Relaxed structures: BaSbAsO6

One point defect at a time was put into BaSbAsO6: O vacancy; As interstitial; H interstitial. The perfect cell has 27 atoms. Its lattice was held, and the atoms relaxed.

A neutral O vacancy in BaSbAsO6 (P312), 27-atom cell, relaxed in r2SCAN:
26
Lattice="2.5593 -4.4329 -5.8284 -5.1186 0 -5.8284 2.5593 4.4329 -5.8284" pbc="T T T"
O -1.453 -2.74 -13.46
O 2.966 0.16 -13.538
O -1.746 2.712 -13.471
Ba 0.053 -0.221 -11.709
Ba 4.92 0.02 -11.743
O 1.889 2.63 -10.051
O 2.039 0.03 -9.87
O -1.102 1.36 -9.928
O -0.924 -1.967 -9.657
O -3.217 -0.026 -9.737
O 1.436 -2.74 -9.619
O 4.199 1.503 -9.646
Sb -0.051 3.021 -9.26
As -2.504 1.405 -8.788
As 2.529 1.512 -8.818
Sb 2.651 -1.445 -8.709
Sb -2.608 -1.512 -8.596
As 0.051 -2.727 -8.368
O 0.963 1.794 -7.95
O -1.635 2.681 -7.891
O -1.964 0.085 -7.617
O 3.079 0.146 -7.626
O 1.022 -1.615 -7.45
O -1.479 -2.596 -7.365
Ba 0.092 0.31 -5.83
O 1.619 2.562 -4.081

A neutral O vacancy in BaSbAsO6 (P312), 27-atom cell, relaxed in PBEsol:
26
Lattice="2.5657 -4.444 -5.7721 -5.1315 0 -5.7721 2.5657 4.444 -5.7721" pbc="T T T"
O 2.986 0.161 -13.368
O -1.461 -2.754 -13.312
O -1.748 2.718 -13.328
Ba 0.048 -0.211 -11.594
Ba 4.934 0.008 -11.637
O 1.885 2.647 -9.97
O -1.104 1.375 -9.85
O 2.038 0.032 -9.797
O -3.222 -0.021 -9.668
O -0.92 -1.972 -9.591
O 4.207 1.507 -9.586
O 1.44 -2.759 -9.544
Sb -0.049 3.036 -9.154
As -2.51 1.41 -8.7
As 2.535 1.517 -8.738
Sb 2.655 -1.448 -8.626
Sb -2.612 -1.518 -8.524
As 0.052 -2.738 -8.286
O 0.968 1.797 -7.847
O -1.642 2.686 -7.782
O -1.966 0.08 -7.525
O 3.095 0.148 -7.538
O 1.019 -1.607 -7.365
O -1.488 -2.621 -7.287
Ba 0.092 0.31 -5.773
O 1.623 2.571 -4.063

A neutral O vacancy in BaSbAsO6 (P312), 27-atom cell, relaxed in r2SCAN+D4:
26
Lattice="2.555 -4.4254 -5.8015 -5.11 0 -5.8015 2.555 4.4254 -5.8015" pbc="T T T"
O 2.961 0.152 -13.473
O -1.447 -2.734 -13.393
O -1.746 2.71 -13.403
Ba 0.05 -0.233 -11.654
Ba 4.918 0.025 -11.684
O 1.889 2.631 -10.011
O -1.099 1.361 -9.894
O 2.033 0.031 -9.828
O -3.209 -0.028 -9.696
O 1.433 -2.738 -9.577
O -0.925 -1.968 -9.614
O 4.192 1.497 -9.599
Sb -0.049 3.023 -9.229
As -2.497 1.403 -8.752
As 2.522 1.511 -8.777
Sb 2.645 -1.442 -8.667
Sb -2.604 -1.511 -8.551
As 0.05 -2.727 -8.325
O 0.956 1.793 -7.917
O -1.631 2.682 -7.86
O -1.955 0.087 -7.579
O 3.069 0.147 -7.583
O 1.021 -1.617 -7.407
O -1.477 -2.596 -7.321
Ba 0.097 0.319 -5.806
O 1.613 2.556 -4.07

A neutral As interstitial in BaSbAsO6 (P312), 27-atom cell, relaxed in r2SCAN:
{"group": "R3", "cell": {"a": 8.866, "c": 17.485}, "sites": [["As", "3a", 0, 0, 0.1636], ["As", "3a", 0, 0, 0.377], ["As", "3a", 0, 0, 0.5446], ["As", "3a", 0, 0, 0.8425], ["Ba", "9b", 0.0014, 0.3572, 0.3336], ["O", "9b", 0.0195, 0.833, 0.5914], ["O", "9b", 0.0719, 0.8755, 0.9027], ["O", "9b", 0.0967, 0.9003, 0.2221], ["O", "9b", 0.186, 0.7267, 0.0855], ["O", "9b", 0.1957, 0.1201, 0.1039], ["O", "9b", 0.1977, 0.1076, 0.7822], ["Sb", "9b", 0.0042, 0.6669, 0.836]]}

A neutral As interstitial in BaSbAsO6 (P312), 27-atom cell, relaxed in PBEsol:
{"group": "R3", "cell": {"a": 8.888, "c": 17.316}, "sites": [["As", "3a", 0, 0, 0.1762], ["As", "3a", 0, 0, 0.4979], ["As", "3a", 0, 0, 0.7075], ["As", "3a", 0, 0, 0.8756], ["Ba", "9b", 0.003, 0.359, 0.6669], ["O", "9b", 0.0203, 0.834, 0.925], ["O", "9b", 0.0721, 0.8758, 0.2375], ["O", "9b", 0.0961, 0.8998, 0.5577], ["O", "9b", 0.1867, 0.7286, 0.4173], ["O", "9b", 0.1955, 0.1187, 0.437], ["O", "9b", 0.1975, 0.1074, 0.1145], ["Sb", "9b", 0.0043, 0.6672, 0.1695]]}

A neutral As interstitial in BaSbAsO6 (P312), 27-atom cell, relaxed in r2SCAN+D4:
{"group": "R3", "cell": {"a": 8.851, "c": 17.404}, "sites": [["As", "3a", 0, 0, 0.1761], ["As", "3a", 0, 0, 0.4966], ["As", "3a", 0, 0, 0.7095], ["As", "3a", 0, 0, 0.8781], ["Ba", "9b", 0.0015, 0.3574, 0.6668], ["O", "9b", 0.0185, 0.8325, 0.9253], ["O", "9b", 0.0714, 0.8749, 0.2366], ["O", "9b", 0.0976, 0.901, 0.5554], ["O", "9b", 0.1859, 0.7265, 0.4185], ["O", "9b", 0.1957, 0.1206, 0.4368], ["O", "9b", 0.198, 0.107, 0.1156], ["Sb", "9b", 0.0001, 0.6707, 0.5027]]}

A neutral H interstitial in BaSbAsO6 (P312), 27-atom cell, spin-polarized, relaxed in r2SCAN:
28
Lattice="2.5593 -4.4329 -5.8284 -5.1186 0 -5.8284 2.5593 4.4329 -5.8284" pbc="T T T"
O -1.517 -2.737 -13.436
O 0.86 -1.623 -13.271
O 3.131 0.288 -13.332
O -1.55 2.741 -13.325
Ba -0.255 0.276 -11.618
Ba -2.583 -4.298 -11.519
H 2.195 -1.034 -11.148
O 2.162 -0.374 -10.437
O -0.865 -1.667 -9.789
O 1.533 -2.897 -9.726
O -3.045 0.214 -9.727
O -3.328 2.74 -9.699
O -0.695 -4.259 -9.623
O 1.57 2.926 -9.633
O -0.962 1.726 -9.536
Sb 2.601 -1.494 -8.799
As 0.01 -2.859 -8.686
Sb -2.498 -1.36 -8.679
As -2.511 1.566 -8.561
As 2.543 1.73 -8.564
Sb -0.034 3.118 -8.487
O 0.916 -1.562 -7.765
O 3.082 0.059 -7.71
O -1.462 -2.611 -7.571
O -1.955 0.171 -7.517
O 1.07 1.975 -7.315
Ba 0.094 -0.057 -5.75
O 1.493 -2.52 -3.969

A neutral H interstitial in BaSbAsO6 (P312), 27-atom cell, spin-polarized, relaxed in PBEsol:
28
Lattice="2.5657 -4.444 -5.7721 -5.1315 0 -5.7721 2.5657 4.444 -5.7721" pbc="T T T"
O -1.521 -2.76 -13.335
O -1.556 2.73 -13.188
O 3.116 0.223 -13.086
Ba -0.31 0.185 -11.518
Ba -2.413 -4.303 -11.426
H 2.474 -0.44 -11.071
O 1.995 -0.261 -10.229
O -0.857 -1.709 -9.678
O -3.045 0.185 -9.693
O 1.513 -2.948 -9.603
O 1.574 2.931 -9.556
O -0.69 -4.287 -9.489
O -0.986 1.745 -9.522
Sb 2.578 -1.513 -8.737
Sb -2.505 -1.388 -8.596
As 0.003 -2.897 -8.527
As -2.531 1.562 -8.541
As 2.561 1.695 -8.513
Sb -0.029 3.08 -8.389
O 0.924 -1.604 -7.62
O 3.08 0.026 -7.631
O -1.972 0.169 -7.454
O -1.478 -2.634 -7.434
O -1.739 2.794 -7.401
O 1.056 1.886 -7.26
Ba 0.063 -0.04 -5.69
O 1.524 -2.571 -3.966
O 1.736 2.736 -3.931

A neutral H interstitial in BaSbAsO6 (P312), 27-atom cell, spin-polarized, relaxed in r2SCAN+D4:
28
Lattice="2.555 -4.4254 -5.8015 -5.11 0 -5.8015 2.555 4.4254 -5.8015" pbc="T T T"
O -1.517 -2.731 -13.369
O 3.13 0.292 -13.268
O -1.548 2.734 -13.258
O 0.858 -1.619 -13.198
Ba -0.256 0.281 -11.562
Ba -2.577 -4.292 -11.467
H 2.187 -1.034 -11.112
O 2.162 -0.373 -10.401
O -0.867 -1.666 -9.752
O 1.531 -2.893 -9.69
O -3.04 0.215 -9.684
O -3.317 2.737 -9.655
O -0.695 -4.254 -9.582
O 1.567 2.921 -9.59
O -0.957 1.719 -9.486
Sb 2.597 -1.49 -8.763
As 0.01 -2.854 -8.65
Sb -2.495 -1.359 -8.639
As -2.507 1.564 -8.515
As 2.537 1.725 -8.525
Sb -0.034 3.113 -8.442
O 0.913 -1.554 -7.734
O 3.078 0.059 -7.672
O -1.458 -2.607 -7.532
O -1.955 0.169 -7.472
O 1.068 1.974 -7.269
Ba 0.098 -0.061 -5.724
O 1.486 -2.516 -3.955
